Trigonal Ta2CrRu3 from first principles

Ta2CrRu3 was built from Ta2CrFe3 (R-3m) by replacing Fe by Ru.

We optimised the atoms and lattice with plane-wave PBEsol in GPAW, keeping the symmetry. For comparison we relaxed it with the machine-learned potential SevenNet-l3i5.

Computing times, on virtual CPUs of a shared AMD EPYC server
Method | k-points | One run
PBEsol (GPAW) | 10×10×10 | 2.1 min on 8 CPUs
r2SCAN (VASP) | 10×10×10 | not given
mBEEF (VASP) | 10×10×10 | not given
SevenNet-l3i5 | n/a | 1.1 s on 1 CPU
PBEsol+DMFT (w2dynamics) | 8×8×8 | not given
One run is the wall time to compute the 6-atom cell from scratch, at fixed geometry with those k-points, plus any analysis of its bands, orbitals and charges, which differs between methods. DMFT's k-points and times are for primitive cells, which can have fewer atoms, and one run covers its bands and all the iterations of its loop.

A machine-learned potential finds that this structure, once disturbed, distorts and gains at least 14 meV per atom. The properties listed below are for a state with no moment on Cr. The density of states is a broadened average over interpolated bands, and can be 20% or more from the value at the Fermi level itself.

The crystal is trigonal (R-3m). Its primitive cell in POSCAR format:
Ta2CrRu3
1.0
2.5526 1.4738 3.8902
-2.5526 1.4738 3.8902
0 -2.9475 3.8902
Cr Ru Ta
1 3 2
Direct
0 0 0
0 0 0.5
0.5 0 0
0 0.5 0
0.3743 0.3743 0.3743
0.6257 0.6257 0.6257

Property | Method and value
Formation energy (eV/atom) | PBEsol gives −0.135, SevenNet-l3i5 gives −0.194
Volume per atom (Å³) | PBEsol gives 14.63, SevenNet-l3i5 gives 15.16
Bulk modulus (GPa) | SevenNet-l3i5 gives 221
Density of states within 0.4 eV of E_F (states/eV per atom) | PBEsol gives 1.03

It has no band gap in PBEsol, and the states at the Fermi level are mainly Ru d, Ta d and Cr d. Dynamical mean-field theory (PBEsol+DMFT in w2dynamics; U = 4.5 eV and J = 0.7 eV on Cr d; U = 4.7 eV and J = 0.62 eV on Ru d) describes the paramagnet at 600 K. Such results depend on U and J. The paramagnet is a Fermi liquid. It has a mass enhancement of 1.1 and no large unscreened d moment.

At 0 K, SevenNet-l3i5 finds it unstable, with imaginary vibration at the zone centre (down to 51i cm⁻¹).